Orthorhombic NaScHf2O6 from first principles

NaScHf2O6 was built from KScZr2O6 (Amm2; itself made from BaTiO3 by substitution) by replacing Zr by Hf, then replacing K by Na.

Method
The geometry is from r2SCAN (VASP, 520 eV cutoff) under symmetry constraints. Values from PBE (VASP) and the machine-learned potential MACE-MPA-0+D3(BJ) follow a separate relaxation.

Computing times, on virtual CPUs of a shared server
Method | k-points | One run
r2SCAN (VASP) | 3×7×7 | not given
r2SCAN (GPAW) | 3×7×7 | 8.6 min on 8 CPUs
PBE (VASP) | 3×7×7 | not given
LAK (VASP) | 3×7×7 | not given
MACE-MPA-0+D3(BJ) | n/a | under 1 s on 1 CPU
One run is the wall time to compute the 10-atom cell from scratch, at fixed geometry with those k-points, plus any analysis of its bands, orbitals and charges, which differs between methods.

A machine-learned potential finds that this structure, once disturbed, distorts and gains at least 142 meV per atom.

Structure
data_NaScHf2O6
_symmetry_space_group_name_H-M 'Amm2'
_symmetry_Int_Tables_number 38
_cell_length_a 8.101
_cell_length_b 5.6
_cell_length_c 5.94
_cell_angle_alpha 90
_cell_angle_beta 90
_cell_angle_gamma 90
loop_
_atom_site_label
_atom_site_fract_x
_atom_site_fract_y
_atom_site_fract_z
O1 0.284 0.2273 0.2088
O2 0 0 0.4757
O3 0.5 0 0.4567
Na1 0 0 0.0705
Sc1 0.5 0 0.1249
Hf1 0.2479 0 0.4984

Hf has 6 O at 2.00 to 2.16 Å; Sc has 5 O at 1.97 to 2.22 Å.

Properties
Property | Method and value
Band gap (eV) | r2SCAN gives 3.80, PBE gives 3.19
Formation energy (eV/atom) | r2SCAN gives −3.407, PBE gives −3.108, MACE-MPA-0+D3(BJ) gives −3.300
Volume per atom (Å³) | r2SCAN gives 13.47, PBE gives 13.83, MACE-MPA-0+D3(BJ) gives 13.62
Harmonic-mean electron mass (m_e) | r2SCAN gives 0.707, PBE gives 0.620
Harmonic-mean hole mass (m_e) | r2SCAN gives 1.74

In r2SCAN the gap is indirect; the valence edge is mainly O p.

Stability
At 0 K, MACE-MPA-0+D3(BJ) finds a vibration that is very soft or unstable.